Relaxed structures: AlB5N6

In AlB5N6, every N atom was replaced by P, As or Sb. Each began in the structure of AlB5N6, and the atoms and the lattice relaxed within its symmetry.

AlB5Sb6 (Amm2), unstable to distortion according to a learned potential, relaxed in PBE+D3(BJ) (VASP):
{"group": "Amm2", "cell": {"a": 7.175, "b": 3.808, "c": 20.155}, "sites": [["Al", "2a", 0, 0, 0.9963], ["B", "2a", 0, 0, 0.3263], ["B", "2a", 0, 0, 0.6743], ["B", "2b", 0.5, 0, 0.0009], ["B", "2b", 0.5, 0, 0.3338], ["B", "2b", 0.5, 0, 0.6677], ["Sb", "2a", 0, 0, 0.222], ["Sb", "2a", 0, 0, 0.5705], ["Sb", "2a", 0, 0, 0.8739], ["Sb", "2b", 0.5, 0, 0.1117], ["Sb", "2b", 0.5, 0, 0.4445], ["Sb", "2b", 0.5, 0, 0.7781]]}
